Relaxed structures from a DFT study of Li on Hf's site in HfO2 (P21/c)

They can include metastable forms and reference structures, such as a clean host or a free molecule. Learned potentials proposed many of the starting structures, and made any amorphous part.

A periodic cell (Hf47LiO96, charge -2, atomic moments summing to 0.8 μB), relaxed in r2SCAN:
144
Lattice="-4.249 10.3634 -5.2171 -4.249 -10.3634 -5.2171 -6.8419 0 10.4537" pbc="T T T"
Li -7.455 0.048 -8.896
O -8.792 -1.433 -7.666
O -6.855 -4.298 -7.043
O -6.823 0.951 -6.986
Hf -10.212 -0.195 -6.78
Hf -8.058 -2.81 -6.321
Hf -8.049 2.336 -6.336
O -6.345 -1.717 -6.009
O -6.334 3.499 -5.997
O -4.575 -8.995 -5.451
O -4.495 -3.933 -5.337
O -9.608 1.244 -5.276
O -4.472 1.26 -5.33
O -4.496 6.405 -5.339
O -9.112 -1.256 -5.078
O -7.289 -3.475 -4.408
O -7.3 1.72 -4.396
O -7.283 6.893 -4.42
Hf -5.532 -7.634 -4.114
Hf -10.68 -2.359 -4.135
Hf -5.582 -2.367 -4.137
Hf -5.582 2.794 -4.142
Hf -5.54 8.037 -4.129
Hf -8.444 -4.978 -3.691
Hf -3.369 -4.963 -3.7
Hf -8.477 0.222 -3.684
Hf -3.357 0.208 -3.701
Hf -8.457 5.406 -3.699
Hf -3.36 5.396 -3.71
O -6.742 -6.077 -3.4
O -11.858 -0.861 -3.39
O -6.761 -0.876 -3.403
O -6.763 4.294 -3.399
O -10.023 -3.85 -2.731
O -4.922 -3.848 -2.732
O -10.042 1.335 -2.692
O -4.936 1.318 -2.731
O -4.926 6.461 -2.748
O -5.082 -8.946 -2.61
O -4.402 -6.488 -2.495
O -9.556 -1.337 -2.477
O -4.45 -1.338 -2.491
O -9.558 3.843 -2.477
O -4.443 3.825 -2.497
O -7.717 -4.321 -1.797
O -2.59 -4.289 -1.83
O -7.728 0.866 -1.788
O -2.619 0.879 -1.821
O -7.719 6.052 -1.801
O -12.84 0.875 -1.743
Hf -5.997 -5.42 -1.529
Hf -11.122 -0.228 -1.495
Hf -6.005 -0.22 -1.521
Hf -5.998 4.961 -1.532
Hf -8.9 -2.82 -1.085
Hf -3.776 -2.808 -1.079
Hf -8.897 2.369 -1.075
Hf -3.775 2.369 -1.085
Hf -8.881 7.561 -1.078
O -7.188 -6.906 -0.788
O -12.284 -1.741 -0.807
O -7.187 -1.726 -0.803
O -2.135 -1.666 -0.789
O -7.189 3.458 -0.801
O -2.103 3.5 -0.797
O -7.191 8.655 -0.784
O -10.441 -3.95 -0.124
O -5.357 -3.923 -0.121
O -10.48 1.258 -0.09
O -5.364 1.26 -0.119
O -10.458 6.439 -0.108
O -5.359 6.44 -0.125
O -9.986 -6.446 0.135
O -4.887 -6.43 0.127
O -9.975 -1.257 0.119
O -4.888 -1.254 0.121
O -9.968 3.934 0.133
O -4.882 3.93 0.12
O -8.158 -8.639 0.832
O -13.269 -3.48 0.805
O -8.153 -3.464 0.81
O -13.221 1.659 0.794
O -8.163 1.72 0.815
O -3.058 1.721 0.804
O -8.148 6.908 0.814
Hf -6.432 -7.558 1.098
Hf -11.564 -2.357 1.107
Hf -6.435 -2.379 1.086
Hf -11.493 2.838 1.1
Hf -6.441 2.807 1.087
Hf -9.336 -4.959 1.533
Hf -4.221 0.219 1.53
Hf -9.321 5.424 1.549
Hf -9.338 0.199 1.552
O -7.621 -6.052 1.816
O -12.632 -0.903 1.833
O -7.603 -0.868 1.805
O -2.532 -0.867 1.801
O -12.753 4.249 1.825
O -7.615 4.311 1.807
O -5.781 -3.852 2.49
O -10.899 -3.846 2.504
O -5.803 1.336 2.489
O -10.871 1.36 2.508
O -10.904 6.528 2.504
O -10.428 -6.514 2.738
O -10.333 -1.333 2.75
O -5.308 -1.345 2.73
O -5.306 3.838 2.735
O -10.412 3.862 2.74
O -10.399 9.043 2.707
O -8.583 -4.299 3.415
O -3.517 0.846 3.431
O -8.569 0.874 3.424
O -8.585 6.051 3.42
Hf -12.073 -0.208 3.644
Hf -12.006 -5.405 3.716
Hf -6.878 -5.398 3.701
Hf -6.864 -0.221 3.697
Hf -11.99 4.955 3.723
Hf -6.875 4.965 3.698
Hf -9.815 -7.989 4.13
Hf -9.772 -2.796 4.145
Hf -4.644 2.364 4.14
Hf -9.769 2.357 4.152
Hf -9.793 7.592 4.166
O -8.046 -6.891 4.438
O -8.039 -1.719 4.428
O -8.047 3.462 4.423
O -6.21 1.25 5.099
O -5.728 -1.253 5.339
O -10.838 3.909 5.347
O -10.904 9.039 5.261
O -10.827 -6.443 5.354
O -10.855 -1.273 5.357
O -9.006 -3.481 6.028
O -9 1.699 6.026
Hf -7.307 -2.366 6.316
Hf -7.303 2.808 6.306
Hf -5.081 0.208 6.746
O -8.482 -0.883 7.049
O -8.483 4.296 7.039
O -6.625 1.333 7.687
Hf -7.715 -0.21 8.966

A periodic cell (Hf23LiO48, charge -1), relaxed in r2SCAN:
72
Lattice="5.9776 -5.1817 -5.2301 5.9776 5.1817 -5.2301 3.3847 0 10.4407" pbc="T T T"
O 8.397 0.793 -6.964
Hf 10.186 -0.23 -6.775
Hf 7.267 2.414 -6.302
O 8.963 -1.825 -5.94
O 10.802 1.266 -5.278
O 6.162 3.852 -5.199
O 6.254 -1.303 -5.111
O 11.335 -1.238 -5.106
O 8.011 1.843 -4.329
Hf 9.815 2.774 -4.225
Hf 9.842 -2.38 -4.129
Hf 6.873 0.191 -3.716
Hf 12.001 0.228 -3.677
O 8.588 -0.924 -3.433
O 5.308 1.283 -2.757
O 10.404 1.334 -2.729
O 5.115 -3.8 -2.609
O 5.826 -1.338 -2.532
O 10.919 -1.305 -2.496
O 5.675 3.753 -2.456
O 7.608 0.832 -1.815
O 2.5 0.852 -1.823
O 12.725 0.878 -1.799
O 7.55 -4.345 -1.64
Hf 4.226 -0.217 -1.55
Hf 9.328 -0.226 -1.532
Hf 14.48 -0.21 -1.512
Hf 6.409 -2.836 -1.124
Hf 6.454 2.37 -1.131
O 8.2 3.439 -0.928
O 3.067 -1.766 -0.841
O 8.165 -1.745 -0.836
O 4.917 1.26 -0.135
O 9.966 1.263 -0.131
O 5.376 -1.242 0.074
O 10.453 -1.239 0.117
O 12.268 1.717 0.795
O 7.183 1.755 0.8
O 7.125 -3.397 0.852
O 2.408 1.205 0.992
Hf 8.908 2.822 1.044
Hf 8.867 -2.375 1.057
O 2.821 -0.157 1.512
Hf 6.005 0.231 1.508
Hf 11.107 0.228 1.534
Li 0.796 0.126 1.645
O 12.78 -0.898 1.825
O 7.718 -0.843 1.783
O 7.746 4.331 1.782
O 9.565 -3.864 2.436
O 4.53 1.407 2.541
O 9.528 1.354 2.477
O 9.999 -1.375 2.714
O 4.785 -1.338 2.65
O 10.059 3.849 2.682
O 6.765 0.868 3.416
Hf 8.452 -0.23 3.703
Hf 3.29 -0.081 3.673
Hf 5.544 -2.793 4.123
Hf 10.627 -2.84 4.055
Hf 5.603 2.394 4.156
O 7.262 -1.712 4.4
O 7.247 3.518 4.426
O 9.112 -3.849 5.02
O 9.132 1.206 5.106
O 4.002 1.274 5.098
O 4.498 -1.239 5.307
O 6.339 1.714 6.014
Hf 8.071 -2.456 6.316
Hf 8.071 2.84 6.305
Hf 5.177 0.195 6.718
O 6.886 -0.893 7.01

A periodic cell (Hf23LiO48, charge +1), relaxed in HSE06:
72
Lattice="5.9776 -5.1817 -5.2301 5.9776 5.1817 -5.2301 3.3847 0 10.4407" pbc="T T T"
Li 12.104 0.082 -9.091
O 8.456 0.864 -6.988
Hf 10.182 -0.264 -6.774
Hf 7.249 -2.829 -6.327
Hf 7.288 2.421 -6.27
O 8.993 -1.786 -5.926
O 10.856 1.234 -5.306
O 6.151 3.854 -5.182
O 6.237 -1.297 -5.104
O 11.385 -1.257 -5.124
O 8.034 1.827 -4.311
O 8.134 -3.511 -4.218
Hf 9.871 2.621 -4.228
Hf 9.902 -2.329 -4.107
Hf 6.899 0.187 -3.706
Hf 12.077 0.176 -3.699
O 8.656 -0.852 -3.434
O 5.331 1.28 -2.734
O 10.498 1.288 -2.718
O 5.223 -3.816 -2.617
O 5.839 -1.32 -2.53
O 10.957 -1.342 -2.499
O 5.695 3.771 -2.479
O 7.813 -4.23 -2.064
O 12.824 0.93 -1.892
O 2.527 0.878 -1.782
O 7.641 0.851 -1.808
Hf 4.239 -0.215 -1.525
Hf 9.343 -0.233 -1.529
Hf 6.399 -2.784 -1.157
Hf 6.46 2.376 -1.146
O 8.174 -1.761 -0.851
O 8.182 3.527 -0.914
O 3.021 -1.633 -0.642
O 4.905 1.245 -0.109
O 10.002 1.252 -0.13
O 5.423 -1.315 0.063
O 10.449 -1.276 0.125
O 7.287 -3.635 0.581
O 7.218 1.713 0.764
O 12.317 1.651 0.752
Hf 8.898 -2.408 1.051
Hf 8.935 2.774 1.067
Hf 6.047 0.224 1.484
Hf 11.116 0.201 1.548
O 7.672 -0.973 1.815
O 12.792 -0.921 1.838
O 1.937 0.549 1.802
O 7.767 4.248 1.817
O 9.597 -3.872 2.46
O 4.477 1.32 2.499
O 9.531 1.321 2.482
O 4.668 -1.327 2.587
O 10.011 -1.367 2.73
O 10.083 3.826 2.696
O 6.764 0.856 3.37
Hf 8.474 -0.239 3.709
Hf 8.531 4.946 3.712
Hf 3.492 -0.186 3.809
Hf 5.619 -2.856 4.146
Hf 5.636 2.377 4.151
O 7.244 3.52 4.444
O 7.246 -1.676 4.452
O 9.094 -3.877 5.043
O 4.066 1.243 5.126
O 9.164 1.211 5.109
O 4.534 -1.264 5.314
O 6.378 1.661 6.001
Hf 8.081 -2.446 6.319
Hf 8.074 2.8 6.312
Hf 5.21 0.192 6.778
O 6.863 -0.959 7.104

A periodic cell (Hf23LiO48, charge -1), relaxed in HSE06:
72
Lattice="5.9776 -5.1817 -5.2301 5.9776 5.1817 -5.2301 3.3847 0 10.4407" pbc="T T T"
O 8.408 0.797 -7.003
Hf 10.181 -0.229 -6.748
Hf 7.277 2.397 -6.311
O 8.935 -1.86 -5.883
O 10.861 1.227 -5.311
O 6.174 3.86 -5.195
O 6.267 -1.272 -5.126
O 11.298 -1.271 -5.08
O 8.031 1.728 -4.446
Hf 9.743 2.806 -4.156
Hf 4.737 -2.458 -4.12
Hf 9.77 -2.359 -4.044
Hf 6.862 0.228 -3.722
Hf 11.997 0.218 -3.715
O 7.944 -3.477 -3.596
O 8.625 -0.793 -3.424
O 5.292 1.314 -2.738
O 10.445 1.354 -2.726
O 5.163 -3.807 -2.59
O 5.807 -1.305 -2.53
O 10.887 -1.325 -2.487
O 5.688 3.799 -2.449
O 7.863 -3.949 -2.218
O 12.798 0.959 -1.903
O 2.459 0.854 -1.769
O 7.631 0.951 -1.848
Hf 4.192 -0.217 -1.551
Hf 9.311 -0.175 -1.53
Hf 14.491 -0.214 -1.515
Hf 6.36 -2.798 -1.161
Hf 6.398 2.394 -1.103
O 3.058 -1.758 -0.835
O 8.097 -1.642 -0.817
O 8.071 3.608 -0.779
O 4.843 1.247 -0.111
O 9.994 1.287 -0.134
O 5.367 -1.28 0.077
O 10.435 -1.246 0.103
O 7.278 -3.636 0.561
O 7.211 1.695 0.752
O 12.339 1.667 0.771
Hf 8.878 -2.392 0.987
Hf 8.889 2.84 1.056
Li 0.974 -0.124 1.474
Hf 6.034 0.213 1.487
Hf 11.112 0.227 1.522
O 2.681 -0.935 1.835
O 7.691 -0.947 1.812
O 12.752 -0.938 1.872
O 7.687 4.249 1.868
O 9.564 -3.857 2.395
O 4.533 1.334 2.479
O 9.536 1.347 2.467
O 4.998 -1.314 2.733
O 9.995 -1.349 2.681
O 10.048 3.859 2.673
O 6.811 0.917 3.37
Hf 3.388 -0.249 3.586
Hf 8.459 -0.218 3.696
Hf 10.59 -2.778 4.006
Hf 5.616 -2.801 4.137
Hf 5.607 2.377 4.143
O 7.291 -1.681 4.458
O 7.213 3.581 4.48
O 9.149 -3.833 4.999
O 4.034 1.261 5.043
O 9.103 1.231 5.101
O 4.485 -1.258 5.3
O 6.345 1.704 6.009
Hf 8.069 2.865 6.315
Hf 5.17 0.199 6.703
O 6.865 -0.905 7.025

A periodic cell (Hf23LiO48, charge -2, net moment 1 μB), relaxed in HSE06:
72
Lattice="5.9776 -5.1817 -5.2301 5.9776 5.1817 -5.2301 3.3847 0 10.4407" pbc="T T T"
O 8.423 0.837 -7.027
Hf 10.218 -0.193 -6.796
Hf 7.273 -2.808 -6.353
Hf 7.28 2.401 -6.3
O 9.017 -1.719 -6.01
O 10.871 1.22 -5.312
O 6.172 3.865 -5.192
O 6.256 -1.277 -5.115
O 11.361 -1.259 -5.091
O 8.083 -3.548 -4.435
O 8.049 1.701 -4.429
Hf 9.838 -2.33 -4.156
Hf 9.761 2.825 -4.141
Hf 6.861 0.206 -3.721
Hf 11.998 0.243 -3.688
O 8.565 -0.945 -3.408
O 5.31 1.285 -2.752
O 10.405 1.338 -2.721
O 5.148 -3.783 -2.636
O 5.823 -1.332 -2.52
O 10.899 -1.314 -2.501
O 5.676 3.753 -2.45
O 7.644 -4.244 -1.776
O 2.502 0.861 -1.774
O 7.626 0.878 -1.838
O 12.729 0.899 -1.818
Hf 4.228 -0.243 -1.546
Hf 9.326 -0.214 -1.523
Hf 14.481 -0.201 -1.498
Hf 6.42 -2.857 -1.135
Hf 6.424 2.37 -1.118
O 3.058 -1.755 -0.827
O 8.142 -1.691 -0.797
O 8.133 3.465 -0.81
O 4.853 1.262 -0.131
O 9.969 1.267 -0.123
O 5.35 -1.242 0.093
O 10.458 -1.24 0.104
O 7.179 -3.443 0.812
O 7.172 1.719 0.792
O 12.276 1.732 0.793
Hf 8.897 -2.376 1.054
Hf 8.886 2.828 1.07
Hf 6.003 0.206 1.516
Hf 11.111 0.237 1.525
Li 1.04 0.036 1.553
O 2.693 -0.901 1.809
O 7.732 -0.861 1.798
O 12.797 -0.868 1.785
O 7.725 4.315 1.823
O 9.587 -3.853 2.44
O 4.468 1.362 2.473
O 9.526 1.357 2.486
O 4.997 -1.329 2.719
O 10.016 -1.341 2.71
O 10.053 3.861 2.689
O 6.766 0.895 3.4
Hf 3.27 -0.197 3.616
Hf 8.458 -0.219 3.696
Hf 5.573 -2.781 4.136
Hf 5.585 2.376 4.144
O 7.272 -1.678 4.428
O 7.239 3.519 4.432
O 9.056 -3.813 4.98
O 9.111 1.224 5.103
O 4.027 1.275 5.088
O 4.471 -1.249 5.326
O 6.339 1.717 6.021
Hf 8.085 -2.455 6.312
Hf 8.074 2.859 6.307
Hf 5.162 0.202 6.713
O 6.874 -0.888 7.023

A periodic cell (Hf23LiO48, charge -3), relaxed in HSE06:
72
Lattice="5.9776 -5.1817 -5.2301 5.9776 5.1817 -5.2301 3.3847 0 10.4407" pbc="T T T"
O 8.434 0.836 -7.018
Hf 10.242 -0.197 -6.796
Hf 7.32 -2.858 -6.257
Hf 7.281 2.409 -6.304
O 9.029 -1.708 -6.061
O 10.863 1.224 -5.308
O 6.173 3.866 -5.221
O 11.343 -1.264 -5.1
O 6.227 -1.247 -5.113
O 8.035 -3.398 -4.442
O 8.031 1.735 -4.42
Hf 9.699 -2.395 -4.174
Hf 9.755 2.833 -4.138
Hf 6.863 0.216 -3.716
Hf 11.967 0.214 -3.695
O 8.604 -0.833 -3.425
O 5.301 1.294 -2.756
O 10.394 1.348 -2.717
O 5.173 -3.779 -2.63
O 5.836 -1.329 -2.514
O 10.886 -1.323 -2.485
O 5.691 3.754 -2.461
O 2.519 0.847 -1.829
O 7.606 0.873 -1.808
O 12.703 0.861 -1.808
O 7.632 -4.295 -1.687
Hf 4.232 -0.242 -1.555
Hf 9.32 -0.214 -1.525
Hf 14.478 -0.203 -1.512
Hf 6.429 -2.858 -1.12
Hf 6.408 2.382 -1.104
O 3.064 -1.752 -0.834
O 8.157 -1.716 -0.807
O 8.147 3.436 -0.81
O 4.868 1.246 -0.136
O 9.971 1.26 -0.116
O 5.356 -1.251 0.095
O 10.46 -1.245 0.119
O 7.173 1.726 0.812
O 12.269 1.739 0.807
O 7.156 -3.425 0.854
Hf 8.901 -2.387 1.079
Hf 8.891 2.821 1.07
Hf 5.997 0.209 1.52
Hf 11.115 0.223 1.538
Li 1.122 0.18 1.583
O 2.712 -0.89 1.822
O 7.743 -0.848 1.788
O 12.819 -0.849 1.764
O 7.723 4.32 1.802
O 9.578 -3.877 2.442
O 4.456 1.343 2.482
O 9.531 1.354 2.491
O 10.017 -1.353 2.724
O 5.02 -1.341 2.719
O 10.061 3.853 2.669
O 6.761 0.884 3.406
Hf 3.282 -0.209 3.633
Hf 8.47 -0.232 3.7
Hf 5.581 -2.795 4.135
Hf 5.578 2.379 4.133
O 7.273 -1.694 4.413
O 7.239 3.505 4.411
O 9.001 -3.825 4.972
O 9.113 1.235 5.095
O 4.031 1.272 5.097
O 4.473 -1.248 5.311
O 6.35 1.728 6.013
Hf 8.098 -2.462 6.312
Hf 8.086 2.87 6.293
Hf 5.174 0.213 6.713
O 6.889 -0.891 7.005

A periodic cell (Hf23LiO48, charge -2, net moment 1 μB), relaxed in HSE06:
72
Lattice="5.9776 -5.1817 -5.2301 5.9776 5.1817 -5.2301 3.3847 0 10.4407" pbc="T T T"
O 8.461 0.863 -7.032
Hf 10.246 -0.199 -6.79
Hf 7.31 -2.842 -6.255
Hf 7.28 2.404 -6.313
O 9.025 -1.702 -6.048
O 10.831 1.251 -5.296
O 6.178 3.876 -5.219
O 11.343 -1.258 -5.111
O 6.222 -1.249 -5.105
O 8.029 -3.416 -4.425
O 8.016 1.749 -4.418
Hf 9.691 -2.396 -4.171
Hf 9.714 2.841 -4.115
Hf 6.856 0.226 -3.715
Hf 11.955 0.198 -3.707
O 8.594 -0.833 -3.426
O 5.294 1.31 -2.756
O 10.397 1.348 -2.717
O 5.266 -3.776 -2.614
O 5.807 -1.293 -2.504
O 10.883 -1.322 -2.491
O 5.702 3.767 -2.467
O 12.731 0.886 -1.858
O 2.506 0.865 -1.832
O 7.607 0.885 -1.817
Hf 4.205 -0.207 -1.553
O 7.626 -4.308 -1.549
Hf 9.312 -0.214 -1.532
Hf 14.478 -0.203 -1.532
Hf 6.331 -2.756 -1.085
Hf 6.415 2.394 -1.11
O 3.049 -1.721 -0.803
O 8.132 -1.713 -0.819
O 8.171 3.441 -0.804
O 9.988 1.245 -0.112
O 4.875 1.255 -0.136
O 5.342 -1.252 0.112
O 10.448 -1.265 0.116
O 7.206 -3.51 0.737
O 7.187 1.714 0.801
O 12.3 1.709 0.797
Hf 8.91 -2.387 1.065
Hf 8.896 2.814 1.075
Li 1.069 0.081 1.307
Hf 6.013 0.23 1.515
Hf 11.115 0.214 1.541
O 7.716 -0.896 1.796
O 12.821 -0.855 1.781
O 7.712 4.296 1.803
O 2.668 -0.866 1.883
O 9.575 -3.87 2.434
O 4.455 1.331 2.484
O 9.532 1.342 2.49
O 5.005 -1.348 2.73
O 10.018 -1.346 2.725
O 10.056 3.851 2.669
O 6.766 0.886 3.394
Hf 3.411 -0.281 3.664
Hf 8.468 -0.237 3.701
Hf 5.601 -2.826 4.145
Hf 5.585 2.384 4.129
O 7.273 -1.694 4.43
O 7.238 3.52 4.415
O 9.012 -3.836 4.979
O 4.025 1.249 5.079
O 9.113 1.239 5.089
O 4.502 -1.267 5.315
O 6.341 1.727 6.004
Hf 8.101 -2.457 6.311
Hf 8.082 2.872 6.294
Hf 5.177 0.216 6.715
O 6.875 -0.9 7.019

A periodic cell (Hf23LiO48, net moment 1 μB), relaxed in HSE06:
72
Lattice="5.9776 -5.1817 -5.2301 5.9776 5.1817 -5.2301 3.3847 0 10.4407" pbc="T T T"
O 8.415 0.8 -7.011
Hf 10.183 -0.219 -6.768
Hf 7.275 2.383 -6.318
O 8.952 -1.859 -5.887
O 10.822 1.242 -5.275
O 6.162 3.826 -5.204
O 6.275 -1.288 -5.131
O 11.339 -1.248 -5.106
O 8.016 1.727 -4.427
Hf 4.741 -2.468 -4.122
Hf 9.892 -2.319 -4.105
Hf 9.702 2.815 -4.124
Li 6.865 4.852 -3.77
Hf 6.862 0.207 -3.728
Hf 12.013 0.238 -3.7
O 7.877 -3.378 -3.443
O 8.618 -0.87 -3.424
O 5.3 1.302 -2.744
O 10.443 1.349 -2.707
O 5.187 -3.807 -2.559
O 5.794 -1.302 -2.53
O 10.921 -1.31 -2.505
O 5.696 3.791 -2.469
O 7.867 -3.87 -2.235
O 7.643 0.921 -1.855
O 12.825 0.97 -1.913
O 2.462 0.864 -1.781
Hf 4.175 -0.204 -1.559
Hf 9.318 -0.197 -1.537
Hf 14.502 -0.216 -1.512
Hf 6.269 -2.743 -1.082
Hf 6.432 2.384 -1.138
O 3.053 -1.753 -0.816
O 8.084 -1.679 -0.834
O 8.104 3.594 -0.797
O 4.858 1.269 -0.123
O 10.005 1.265 -0.125
O 5.338 -1.264 0.093
O 10.424 -1.267 0.084
O 7.272 -3.645 0.539
O 7.207 1.701 0.742
O 12.362 1.639 0.766
Hf 8.872 -2.403 0.983
Hf 8.895 2.827 1.063
Hf 6.044 0.22 1.485
Hf 11.111 0.214 1.514
O 7.682 -0.955 1.798
O 12.748 -0.958 1.876
O 2.668 -0.867 1.856
O 7.7 4.251 1.863
O 9.564 -3.858 2.388
O 4.508 1.346 2.461
O 9.536 1.343 2.467
O 4.998 -1.328 2.736
O 9.985 -1.338 2.662
O 10.052 3.855 2.677
O 6.793 0.911 3.359
Hf 3.462 -0.278 3.625
Hf 8.45 -0.223 3.69
Hf 10.596 -2.762 3.976
Hf 5.625 -2.824 4.146
Hf 5.61 2.385 4.138
O 7.302 -1.691 4.463
O 7.209 3.58 4.476
O 9.209 -3.845 5.018
O 4.027 1.243 5.03
O 9.102 1.208 5.095
O 4.503 -1.276 5.307
O 6.336 1.691 5.994
Hf 8.053 2.837 6.308
Hf 5.172 0.186 6.706
O 6.863 -0.917 7.027

A periodic cell (Hf23LiO48, charge +1), relaxed in DD-RSH-CAM:
72
Lattice="5.9776 -5.1817 -5.2301 5.9776 5.1817 -5.2301 3.3847 0 10.4407" pbc="T T T"
Li 12.117 0.08 -9.094
O 8.462 0.871 -7.008
Hf 10.179 -0.26 -6.778
Hf 7.251 -2.824 -6.329
Hf 7.292 2.419 -6.271
O 8.987 -1.777 -5.914
O 10.867 1.235 -5.31
O 6.14 3.841 -5.183
O 6.225 -1.3 -5.1
O 11.374 -1.258 -5.119
O 8.05 1.799 -4.34
O 8.135 -3.5 -4.217
Hf 9.877 2.612 -4.234
Hf 9.898 -2.327 -4.103
Hf 6.899 0.184 -3.706
Hf 12.083 0.172 -3.7
O 8.648 -0.861 -3.415
O 5.339 1.274 -2.737
O 10.511 1.285 -2.723
O 5.233 -3.818 -2.617
O 5.83 -1.32 -2.527
O 10.945 -1.342 -2.496
O 5.677 3.76 -2.472
O 7.834 -4.199 -2.079
O 12.831 0.933 -1.903
O 2.533 0.885 -1.792
O 7.651 0.868 -1.825
Hf 4.236 -0.216 -1.526
Hf 9.34 -0.231 -1.528
Hf 6.401 -2.778 -1.155
Hf 6.458 2.375 -1.143
O 8.169 3.542 -0.899
O 8.163 -1.744 -0.832
O 3.021 -1.632 -0.636
O 4.915 1.243 -0.111
O 10.012 1.257 -0.135
O 5.417 -1.319 0.065
O 10.437 -1.278 0.13
O 7.29 -3.64 0.576
O 12.324 1.639 0.738
O 7.226 1.702 0.751
Hf 8.893 -2.409 1.054
Hf 8.932 2.771 1.068
Hf 6.05 0.223 1.484
Hf 11.12 0.197 1.546
O 7.665 -0.981 1.829
O 12.785 -0.932 1.85
O 1.933 0.579 1.811
O 7.76 4.236 1.832
O 9.609 -3.873 2.457
O 4.49 1.318 2.496
O 9.542 1.317 2.475
O 4.649 -1.325 2.586
O 10 -1.364 2.737
O 10.075 3.829 2.7
O 6.772 0.868 3.358
Hf 8.467 -0.238 3.71
Hf 8.528 4.945 3.715
Hf 3.489 -0.183 3.813
Hf 5.626 -2.861 4.146
Hf 5.637 2.38 4.151
O 7.24 -1.67 4.465
O 7.234 3.529 4.458
O 9.102 -3.875 5.037
O 4.073 1.245 5.122
O 9.174 1.21 5.105
O 4.522 -1.266 5.314
O 6.382 1.649 5.989
Hf 8.078 -2.45 6.319
Hf 8.066 2.795 6.314
Hf 5.211 0.188 6.779
O 6.857 -0.967 7.114

A periodic cell (Hf23LiO48, charge -1), relaxed in DD-RSH-CAM:
72
Lattice="5.9776 -5.1817 -5.2301 5.9776 5.1817 -5.2301 3.3847 0 10.4407" pbc="T T T"
O 8.418 0.813 -7.022
Hf 10.181 -0.221 -6.752
Hf 7.279 2.398 -6.311
O 8.928 -1.857 -5.871
O 10.873 1.23 -5.313
O 6.16 3.847 -5.199
O 6.254 -1.273 -5.125
O 11.291 -1.268 -5.075
O 8.041 1.71 -4.463
Hf 9.741 2.8 -4.157
Hf 4.731 -2.457 -4.124
Hf 9.773 -2.355 -4.042
Hf 6.865 0.224 -3.723
Hf 12.003 0.222 -3.717
O 7.96 -3.495 -3.587
O 8.615 -0.809 -3.405
O 5.303 1.306 -2.745
O 10.453 1.349 -2.73
O 5.166 -3.797 -2.584
O 5.799 -1.304 -2.529
O 10.878 -1.324 -2.484
O 5.666 3.783 -2.438
O 7.87 -3.943 -2.213
O 7.636 0.956 -1.86
O 12.801 0.967 -1.914
O 2.467 0.87 -1.785
Hf 4.189 -0.215 -1.553
Hf 9.308 -0.172 -1.529
Hf 14.484 -0.213 -1.515
Hf 6.364 -2.791 -1.159
Hf 6.402 2.391 -1.103
O 3.049 -1.742 -0.82
O 8.092 -1.633 -0.805
O 8.07 3.607 -0.768
O 4.855 1.248 -0.115
O 10.004 1.289 -0.139
O 5.358 -1.282 0.079
O 10.426 -1.247 0.107
O 7.278 -3.63 0.56
O 7.217 1.688 0.742
O 12.347 1.657 0.755
Hf 8.875 -2.39 0.987
Hf 8.887 2.839 1.057
Li 0.986 -0.143 1.48
Hf 6.037 0.211 1.487
Hf 11.116 0.227 1.519
O 7.687 -0.95 1.821
O 2.681 -0.964 1.859
O 12.746 -0.944 1.88
O 7.683 4.245 1.876
O 9.575 -3.851 2.389
O 4.54 1.332 2.474
O 9.546 1.347 2.461
O 4.993 -1.31 2.738
O 9.987 -1.341 2.686
O 10.037 3.865 2.676
O 6.815 0.927 3.358
Hf 3.386 -0.25 3.587
Hf 8.452 -0.213 3.696
Hf 10.592 -2.77 4
Hf 5.62 -2.798 4.133
Hf 5.608 2.378 4.142
O 7.284 -1.67 4.466
O 7.204 3.587 4.489
O 9.148 -3.821 4.981
O 4.041 1.266 5.041
O 9.115 1.23 5.094
O 4.477 -1.259 5.304
O 6.351 1.692 5.993
Hf 8.06 2.86 6.316
Hf 5.171 0.199 6.705
O 6.856 -0.913 7.038

A periodic cell (Hf23LiO48, charge -2, net moment 1 μB), relaxed in DD-RSH-CAM:
72
Lattice="5.9776 -5.1817 -5.2301 5.9776 5.1817 -5.2301 3.3847 0 10.4407" pbc="T T T"
O 8.431 0.849 -7.043
Hf 10.215 -0.189 -6.796
Hf 7.274 -2.803 -6.358
Hf 7.281 2.402 -6.3
O 9.009 -1.707 -5.995
O 10.883 1.222 -5.315
O 6.159 3.855 -5.196
O 6.246 -1.28 -5.11
O 11.353 -1.261 -5.085
O 8.088 -3.552 -4.444
O 8.056 1.69 -4.445
Hf 9.839 -2.326 -4.154
Hf 9.759 2.818 -4.141
Hf 6.865 0.203 -3.722
Hf 12.003 0.24 -3.689
O 8.562 -0.948 -3.394
O 5.32 1.28 -2.757
O 10.417 1.337 -2.725
O 5.155 -3.781 -2.635
O 5.816 -1.332 -2.518
O 10.889 -1.312 -2.497
O 5.656 3.744 -2.443
O 7.635 0.889 -1.851
O 7.652 -4.235 -1.778
O 2.51 0.872 -1.791
O 12.734 0.91 -1.833
Hf 4.225 -0.242 -1.55
Hf 9.324 -0.21 -1.524
Hf 14.474 -0.199 -1.499
Hf 6.423 -2.855 -1.133
Hf 6.429 2.371 -1.117
O 3.049 -1.741 -0.812
O 8.136 -1.679 -0.784
O 8.125 3.476 -0.795
O 4.862 1.264 -0.137
O 9.979 1.27 -0.127
O 5.337 -1.242 0.097
O 10.447 -1.241 0.107
O 7.186 -3.452 0.801
O 7.179 1.706 0.778
O 12.285 1.719 0.778
Hf 8.894 -2.378 1.055
Hf 8.881 2.826 1.069
Hf 6.008 0.202 1.517
Hf 11.114 0.235 1.523
Li 1.051 0.025 1.556
O 2.689 -0.923 1.832
O 7.725 -0.872 1.811
O 12.79 -0.878 1.797
O 7.719 4.304 1.837
O 9.598 -3.853 2.436
O 4.476 1.36 2.467
O 9.535 1.356 2.479
O 4.992 -1.325 2.723
O 10.007 -1.337 2.713
O 10.042 3.864 2.693
O 6.773 0.905 3.387
Hf 3.268 -0.197 3.62
Hf 8.455 -0.217 3.695
Hf 5.578 -2.777 4.135
Hf 5.588 2.378 4.143
O 7.266 -1.665 4.442
O 7.229 3.531 4.446
O 9.06 -3.806 4.969
O 9.122 1.222 5.097
O 4.038 1.279 5.083
O 4.464 -1.253 5.332
O 6.348 1.704 6.005
Hf 8.08 -2.458 6.311
Hf 8.069 2.854 6.307
Hf 5.163 0.202 6.713
O 6.865 -0.898 7.036
